Computed properties of VPd2Au (P4/mmm)

The starting structure is a calculated one from the Alexandria database (agm001140501).

Structure relaxed by PBEsol in our DFT code. Relaxed separately: the hybrid HSE06 (our DFT code).

Computing times, on virtual CPUs of a shared AMD EPYC server
Method | k-points | One run
PBEsol (our DFT code) | 14×14×5 | 24 s on 1 CPU
r2SCAN (our DFT code) | 14×14×5 | 35 s on 1 CPU
mBEEF (VASP) | 14×14×5 | not given
HSE06 (our DFT code) | 11×11×4 | 30 s on 4 CPUs
One run is the wall time to compute the 4-atom cell from scratch, at fixed geometry with those k-points, plus any analysis of its bands, orbitals and charges, which differs between methods.

The plasma energy is the unscreened one, from the bands' slopes on the Fermi surface, which was sampled on a fine grid of its own, and not on the k-mesh. It is not the plasmon's energy, which is shifted by transitions between bands. Among metals that have been measured, Drude fits to optical data mostly come within 10% of such values for simple and noble metals. They are up to about 40% lower for transition metals and their compounds, and lower still for strongly correlated ones. The mean over directions is a root mean square. Spin-orbit coupling can matter with Au: in tests on metals with 5d elements, it lowered the plasma energy by 5% typically and 17% at most. The resistivity is only the part that phonons cause in a perfect, ordered crystal, by the Boltzmann equation with harmonic phonons and no thermal expansion. In tests, half of 74 compounds measured 1.1 to 2 times r2SCAN's value, or 1.2 to 2.1 times PBEsol's, in part from their defects. A quarter measured more, carbides often several times as much, and a few about a third less than was computed. Spin-orbit coupling is left out, and can matter with Au: in tests with Ta, W, Re, Ir and Pt, leaving it out put the resistivity 4 to 36% low. The mean over directions is the inverse of the mean conductivity, and is near a polycrystal's value. HSE06 tends to make a metal's bands too wide and its moments too large, so a GGA is often nearer to measurement.

Formation energy (eV/atom): PBEsol gives −0.224, HSE06 gives −0.224
Volume per atom (Å³): PBEsol gives 14.70, HSE06 gives 14.99
Resistivity from phonons at 300 K (mean over directions), in μΩ cm: PBEsol gives 13.3
Drude plasma energy (mean over directions), in eV: PBEsol gives 6.08

It has no band gap in PBEsol, and the states at the Fermi level are mainly V d and Pd d. It has none in HSE06 either. BLYP in the program Quantum ESPRESSO disagrees on the volume per atom, giving 16.41 Å³.

At 0 K, PBEsol finds no imaginary vibration in a supercell of 200 atoms, though r2SCAN in our DFT code finds an imaginary vibration in a supercell of 288 atoms, which may only come from too few k-points.

Tetragonal, P4/mmm (No. 123), with a = 2.746 Å, c = 7.798 Å
V 1a (0, 0, 0)
Pd 2h (1/2, 1/2, 0.227)
Au 1b (0, 0, 1/2)